Crystal record: Sc2WB6 (P6/mmm)

This crystal was modelled from Sc2NbB6 (P6/mmm) by replacing Nb by W.

Method
r2SCAN: meta-GGA DFT (our DFT code), gave the structure
PBEsol: plane-wave DFT (our DFT code), relaxed for itself

Computing times, on virtual CPUs of a shared AMD EPYC server
Method | k-points | One run
r2SCAN (our DFT code) | 7×7×9 | 20 s on 1 CPU
PBEsol (our DFT code) | 7×7×9 | 12 s on 1 CPU
OFR2 (VASP) | 7×7×9 | not given
r2SCAN+rVV10 (VASP) | 7×7×9 | not given
HSE06 (our DFT code) | 7×7×9 | 30 s on 4 CPUs
RPA@r2SCAN (VASP) | n/a | not given
One run is the wall time to compute the 9-atom cell from scratch, at fixed geometry with those k-points, plus any analysis of its bands, orbitals and charges, which differs between methods. The RPA's time for a cell covers about twenty starts of its program, on the primitive cell and several k-meshes, which count as one run.

The resistivity is only the part that phonons cause in a perfect, ordered crystal, by the Boltzmann equation with harmonic phonons and no thermal expansion. In tests, half of 74 compounds measured 1.1 to 2 times r2SCAN's value, or 1.2 to 2.1 times PBEsol's, in part from their defects. A quarter measured more, carbides often several times as much, and a few about a third less than was computed. Spin-orbit coupling is left out, and can matter with W: in tests with Ta, W, Re, Ir and Pt, leaving it out put the resistivity 4 to 36% low. The mean over directions is the inverse of the mean conductivity, and is near a polycrystal's value.

Structure
The crystal is hexagonal (P6/mmm). Its primitive cell in JSON:
{"lattice_angstrom": [[5.3402, 0.0, 0.0], [-2.6701, 4.6248, 0.0], [0.0, 0.0, 3.3792]], "species": ["B", "B", "B", "B", "B", "B", "Sc", "Sc", "W"], "fractional": [[0.3294, 0.0, 0.5], [0.6706, 0.0, 0.5], [0.3294, 0.3294, 0.5], [0.6706, 0.6706, 0.5], [0.0, 0.3294, 0.5], [0.0, 0.6706, 0.5], [0.3333, 0.6667, 0.0], [0.6667, 0.3333, 0.0], [0.0, 0.0, 0.0]]}

Properties
Formation energy (eV/atom): r2SCAN gives −0.823, PBEsol gives −0.845
Volume per atom (Å³): r2SCAN gives 9.27, PBEsol gives 9.11
Resistivity from phonons at 300 K (mean over directions), in μΩ cm: r2SCAN gives 12.8, PBEsol gives 10.9
Bulk modulus (GPa): PBEsol gives 251

It has no band gap in r2SCAN, and the states at the Fermi level are mainly W d and Sc d. It has none in HSE06 either.

Stability
At 0 K, r2SCAN finds no imaginary vibration in a supercell of 144 atoms. The RPA's numerical error is about 5 meV per atom in a crystal with a clear gap and 15 in one without, or at times three times that, so it doesn't resolve smaller differences. In RPA@r2SCAN (VASP), at the r2SCAN geometry, this crystal's formation energy from the elements is −0.788 eV/atom.